Relaxed structures: CdO

Hydrostatic pressure was applied to CdO. The atoms and the lattice relaxed at each pressure.

CdO (Fm-3m), at 3 GPa, relaxed in PBEsol (GPAW):
{"group": "Fm-3m", "cell": {"a": 4.656}, "sites": [["Cd", "4a", 0, 0, 0], ["O", "4b", 0, 0, 0.5]]}

CdO (Fm-3m), at 6 GPa, relaxed in PBEsol (GPAW):
{"group": "Fm-3m", "cell": {"a": 4.629}, "sites": [["Cd", "4a", 0, 0, 0], ["O", "4b", 0, 0, 0.5]]}

CdO (Fm-3m), at 12 GPa, relaxed in PBEsol (GPAW):
{"group": "Fm-3m", "cell": {"a": 4.58}, "sites": [["Cd", "4a", 0, 0, 0], ["O", "4b", 0, 0, 0.5]]}
